Relaxed structures: NiPt

In NiPt, a fraction x of the Ni atoms was replaced by Al. Every composition used one cell of 8 atoms with 4 of these sites, and the atoms and the lattice relaxed.

NiPt (P4/mmm), spin-polarized, relaxed in optB86b-vdW (VASP):
{"group": "P4/mmm", "cell": {"a": 2.705, "c": 3.593}, "sites": [["Ni", "1a", 0, 0, 0], ["Pt", "1d", 0.5, 0.5, 0.5]]}

AlNi3Pt4 (I4/mmm), spin-polarized, relaxed in PBEsol (our DFT code):
{"group": "I4/mmm", "cell": {"a": 5.439, "c": 7.082}, "sites": [["Al", "2a", 0, 0, 0], ["Ni", "2b", 0, 0, 0.5], ["Ni", "4c", 0, 0.5, 0], ["Pt", "8f", 0.25, 0.25, 0.25]]}

AlNi3Pt4 (I4/mmm), spin-polarized, relaxed in HSE06 (our DFT code):
{"group": "I4/mmm", "cell": {"a": 5.55, "c": 7.085}, "sites": [["Al", "2a", 0, 0, 0], ["Ni", "2b", 0, 0, 0.5], ["Ni", "4c", 0, 0.5, 0], ["Pt", "8f", 0.25, 0.25, 0.25]]}

AlNi3Pt4 (I4/mmm), spin-polarized, relaxed in HSEsol (our DFT code):
{"group": "I4/mmm", "cell": {"a": 5.496, "c": 7.021}, "sites": [["Al", "2a", 0, 0, 0], ["Ni", "2b", 0, 0, 0.5], ["Ni", "4c", 0, 0.5, 0], ["Pt", "8f", 0.25, 0.25, 0.25]]}

AlNiPt2 (P4/mmm), spin-polarized, relaxed in r2SCAN (our DFT code):
{"group": "P4/mmm", "cell": {"a": 3.889, "c": 3.58}, "sites": [["Al", "1a", 0, 0, 0], ["Ni", "1c", 0.5, 0.5, 0], ["Pt", "2e", 0, 0.5, 0.5]]}

AlNiPt2 (P4/mmm), spin-polarized, relaxed in PBEsol (our DFT code):
{"group": "P4/mmm", "cell": {"a": 3.863, "c": 3.581}, "sites": [["Al", "1a", 0, 0, 0], ["Ni", "1c", 0.5, 0.5, 0], ["Pt", "2e", 0, 0.5, 0.5]]}

AlNiPt2 (P4/mmm), spin-polarized, relaxed in optB86b-vdW (VASP):
{"group": "P4/mmm", "cell": {"a": 3.897, "c": 3.591}, "sites": [["Al", "1a", 0, 0, 0], ["Ni", "1c", 0.5, 0.5, 0], ["Pt", "2e", 0, 0.5, 0.5]]}

AlNiPt2 (P4/mmm), spin-polarized, relaxed in HSE06 (our DFT code) (doubtful):
{"group": "P4/mmm", "cell": {"a": 3.905, "c": 3.583}, "sites": [["Al", "1a", 0, 0, 0], ["Ni", "1c", 0.5, 0.5, 0], ["Pt", "2e", 0, 0.5, 0.5]]}

AlNiPt2 (P4/mmm), spin-polarized, relaxed in HSEsol (our DFT code):
{"group": "P4/mmm", "cell": {"a": 3.866, "c": 3.563}, "sites": [["Al", "1a", 0, 0, 0], ["Ni", "1c", 0.5, 0.5, 0], ["Pt", "2e", 0, 0.5, 0.5]]}

Al3NiPt4 (I4/mmm), relaxed in PBEsol (our DFT code):
{"group": "I4/mmm", "cell": {"a": 5.586, "c": 7.065}, "sites": [["Al", "2a", 0, 0, 0], ["Al", "4c", 0, 0.5, 0], ["Ni", "2b", 0, 0, 0.5], ["Pt", "8f", 0.25, 0.25, 0.25]]}

Al3NiPt4 (I4/mmm), relaxed in HSE06 (our DFT code):
{"group": "I4/mmm", "cell": {"a": 5.615, "c": 7.021}, "sites": [["Al", "2a", 0, 0, 0], ["Al", "4c", 0, 0.5, 0], ["Ni", "2b", 0, 0, 0.5], ["Pt", "8f", 0.25, 0.25, 0.25]]}

Al3NiPt4 (I4/mmm), relaxed in HSEsol (our DFT code):
{"group": "I4/mmm", "cell": {"a": 5.573, "c": 6.987}, "sites": [["Al", "2a", 0, 0, 0], ["Al", "4c", 0, 0.5, 0], ["Ni", "2b", 0, 0, 0.5], ["Pt", "8f", 0.25, 0.25, 0.25]]}

AlPt (P4/mmm), relaxed in optB86b-vdW (VASP):
{"group": "P4/mmm", "cell": {"a": 3.104, "c": 3.023}, "sites": [["Al", "1a", 0, 0, 0], ["Pt", "1d", 0.5, 0.5, 0.5]]}

AlPt (P4/mmm), relaxed in HSEsol (our DFT code):
{"group": "P4/mmm", "cell": {"a": 3.058, "c": 3.025}, "sites": [["Al", "1a", 0, 0, 0], ["Pt", "1d", 0.5, 0.5, 0.5]]}
